Crystal record: Sn5ZrCr4O15 (Cmm2)

The starting structure is that of Pb5ZrTi4O15 (Cmm2), with Ti replaced by Cr, and Pb replaced by Sn.

VASP relaxed the atoms and the lattice in PBE+U, with PBE PAW potentials (O, Cr_pv, Zr_sv, Sn_d), a 520 eV cutoff, Gaussian smearing of 0.05 eV, U = 3.7 eV on Cr d and 5×4×4 k-points along the computed cell's own vectors. r2SCAN was run once at that geometry, with no U, from the same starting spins. Its potential for Cr has the 3p shell in the core. The spins are collinear and spin–orbit coupling is left out, so no moment has an orbital part. An atom's moment is the part within a sphere round it, so the atoms' moments needn't add up to the cell's. In a test, such moments on V to Ni lay typically 0.2 to 0.4 μB from measured ordered moments. In a test, a search of spin orders like the one below ended with antiparallel spins for three in four known antiferromagnets, and with parallel ones for seven in eight ferromagnets.

Computing times, on virtual CPUs of a shared server
Method | k-points | Work | Runs | Total CPU time
PBE+U (VASP) | 5×4×4 | 1 cell of 25 atoms, relaxed | 10 | 33 h
r2SCAN (VASP) | 5×4×4 | 1 cell of 25 atoms, fixed geometry | 1 | 2.1 h
A total includes any relaxation, mostly from another method's geometry, and further runs for band edges, spin states, other properties or references, whose cells and meshes can differ.

A machine-learned potential finds that the relaxed structure, once disturbed, distorts and gains about 59 meV per atom or more. In a metal, r2SCAN tends to overstate moments. The PBE+U formation energy is against the pure elements, each relaxed by the same method but with no U on Cr. It includes the fitted corrections of Wang et al. (2021) that the Materials Project uses: −0.687 eV for each O and −1.999 eV for each Cr. In a test on known compounds, such values lay typically 0.05 eV per atom from measured enthalpies, and over 0.18 in one case of ten. It doesn't show whether the crystal is stable against other compounds.

Property | Method and value
Net spin moment of the 25-atom cell | PBE+U gives 8.11 μB, r2SCAN gives 8.08 μB
Formation energy | PBE+U gives −1.983 eV/atom
Volume | PBE+U gives 13.29 Å³ per atom

In PBE+U the state given has parallel spins, and no gap or one of under 0.1 eV. Its spins started with sizes of 4 μB on Cr. The crystal was first relaxed from a start with parallel spins, and two other patterns of signs were then tried at that geometry. The first state is the one given. The nearest other had antiparallel spins that cancel, and lay 57 meV per atom of Cr above it. An order that wasn't tried may lie lower. The relaxation kept the symmetry of the atoms and their starting spins. Any distortions of under 0.02 Å were then averaged out.

The crystal is orthorhombic, Cmm2 (No. 35), with a = 5.497 Å, b = 27.176 Å, c = 4.447 Å. These and the sites are of the conventional cell, and the computed one has 25 atoms.

Element | Site | Position | Spin moment in PBE+U (μB) | Spin moment in r2SCAN (μB)
O | 8f | 0.2463, 0.1509, 0.3508 | −0.08 | −0.06
O | 4c | 1/4, 1/4, 0.3639 | −0.09 | −0.07
O | 8f | 0.2406, 0.0534, 0.3562 | −0.03 | −0.02
O | 4e | 0, 0.2898, 0.8880 | −0.22 | −0.19
O | 4e | 0, 0.1093, 0.8451 | −0.24 | −0.23
O | 2b | 0, 1/2, 0.9162 | −0.02 | −0.02
Cr | 4e | 0, 0.1036, 0.4619 | 2.19 | 2.08
Cr | 4e | 0, 0.2994, 0.4622 | 2.88 | 2.76
Zr | 2b | 0, 1/2, 0.4824 | 0.01 | 0.02
Sn | 4e | 0, 0.3956, 0.0541 | −0.04 | −0.03
Sn | 2a | 0, 0, 0.0528 | 0.00 | 0.00
Sn | 4e | 0, 0.2067, 0.0542 | −0.21 | −0.18